Relaxed structures: AgNi5Te8

One point defect at a time was put into AgNi5Te8: Ag-on-Te antisite (next to 4 Ni); Te vacancy (next to 1 Ag and 3 Ni). The perfect cell has 28 atoms. Its lattice was held, and the atoms relaxed.

A neutral Ag-on-Te antisite (next to 4 Ni) in AgNi5Te8 (I-4m2), 28-atom cell, relaxed in r2SCAN:
28
Lattice="5.4366 0 -5.4366 5.4366 0 5.4366 0 -10.8731 0" pbc="T T T"
Ni 4.08 -4.123 -4.005
Ni 2.73 -8.144 -2.706
Te 7.042 -6.926 -1.52
Te 3.967 -3.897 -1.471
Ni 1.433 -4.123 -1.357
Ni 4.061 -1.364 -1.376
Te 4.185 -9.609 -1.251
Ni 6.819 -9.506 -1.332
Te 6.688 -1.259 -1.276
Ag 5.454 -5.486 0.019
Ag 0.065 -0.028 0.064
Te 9.613 -6.671 1.248
Te 1.197 -4.177 1.196
Te 6.719 -9.601 1.283
Te 4.16 -1.26 1.251
Ni 6.776 -1.349 1.339
Ni 4.104 -9.506 1.382
Ni 1.357 -6.777 1.357
Te 6.974 -3.913 1.537
Te 9.324 -1.6 1.481
Te 1.556 -9.321 1.557
Te 3.916 -6.927 1.606
Ni 2.494 -2.534 2.494
Te 3.933 -9.426 3.934
Te 6.918 -1.6 3.887
Ni 4.129 -6.88 4.13
Ag 4.099 -4.113 4.098
Te 6.684 -6.671 4.177

A neutral Ag-on-Te antisite (next to 4 Ni) in AgNi5Te8 (I-4m2), 28-atom cell, relaxed in PBEsol:
28
Lattice="5.3744 0 -5.3744 5.3744 0 5.3744 0 -10.7488 0" pbc="T T T"
Te 4.136 -6.603 -4.129
Ni 4.032 -4.084 -3.987
Ni 2.708 -8.055 -2.667
Te 6.965 -6.845 -1.497
Te 3.896 -3.852 -1.479
Ni 4.009 -1.342 -1.365
Ni 6.741 -9.395 -1.308
Ni 1.387 -4.084 -1.343
Te 6.606 -1.239 -1.26
Te 4.146 -9.505 -1.229
Te 1.246 -6.604 -1.239
Ag 5.373 -5.415 -0.001
Ag 0.066 -0.022 0.067
Te 1.186 -4.135 1.186
Te 4.114 -1.239 1.232
Te 6.645 -9.493 1.27
Ni 1.344 -6.703 1.344
Ni 6.691 -1.326 1.317
Ni 4.066 -9.395 1.367
Te 1.545 -9.215 1.545
Te 6.882 -3.867 1.507
Te 9.213 -1.579 1.456
Te 3.878 -6.845 1.591
Ni 2.488 -2.529 2.488
Te 6.83 -1.579 3.839
Te 3.896 -9.301 3.895
Ni 4.096 -6.782 4.096
Ag 4.052 -4.075 4.053

A neutral Te vacancy (next to 1 Ag and 3 Ni) in AgNi5Te8 (I-4m2), 28-atom cell, relaxed in r2SCAN:
27
Lattice="5.4366 0 -5.4366 5.4366 0 5.4366 0 -10.8731 0" pbc="T T T"
Ag 5.482 -0.101 -5.387
Te 4.251 -6.727 -4.09
Te 3.989 -1.697 -3.77
Ni 2.766 -8.208 -2.674
Te 6.958 -6.924 -1.406
Ag 3.994 -4.078 -1.443
Te 1.664 -1.695 -1.445
Ni 6.839 -9.531 -1.292
Ni 4.162 -1.357 -1.272
Te 4.225 -9.601 -1.212
Te 1.349 -6.727 -1.187
Te 6.736 -1.336 -1.182
Te 6.763 -9.688 1.326
Te 1.298 -4.241 1.298
Ni 9.553 -4.169 1.318
Te 4.253 -1.336 1.3
Ni 4.145 -9.531 1.402
Ni 6.885 -1.469 1.45
Ni 1.459 -6.853 1.457
Te 4.032 -6.924 1.52
Te 1.597 -9.379 1.597
Te 7.019 -4.059 1.583
Ni 2.744 -2.734 2.745
Te 3.954 -9.339 3.954
Ni 4.113 -6.802 4.112
Te 4.149 -4.208 4.149
Ni 6.755 -4.168 4.116

A neutral Te vacancy (next to 1 Ag and 3 Ni) in AgNi5Te8 (I-4m2), 28-atom cell, relaxed in PBEsol:
27
Lattice="5.3744 0 -5.3744 5.3744 0 5.3744 0 -10.7488 0" pbc="T T T"
Ag 5.422 -0.095 -5.325
Te 4.213 -6.656 -4.036
Te 3.939 -1.674 -3.74
Ni 2.731 -8.119 -2.644
Te 6.877 -6.834 -1.369
Ag 3.938 -4.025 -1.436
Te 1.634 -1.673 -1.435
Ni 6.759 -9.424 -1.269
Ni 4.11 -1.346 -1.264
Te 4.179 -9.505 -1.196
Te 1.339 -6.656 -1.162
Te 6.655 -1.313 -1.169
Te 6.685 -9.588 1.31
Te 1.282 -4.194 1.282
Ni 9.437 -4.126 1.303
Te 4.205 -1.313 1.281
Ni 4.105 -9.424 1.384
Ni 6.797 -1.452 1.423
Ni 1.451 -6.772 1.451
Te 4.006 -6.834 1.502
Te 6.915 -4.029 1.54
Te 1.582 -9.27 1.582
Ni 2.71 -2.696 2.71
Te 3.91 -9.226 3.91
Ni 4.079 -6.719 4.079
Te 4.111 -4.157 4.11
Ni 6.678 -4.126 4.063
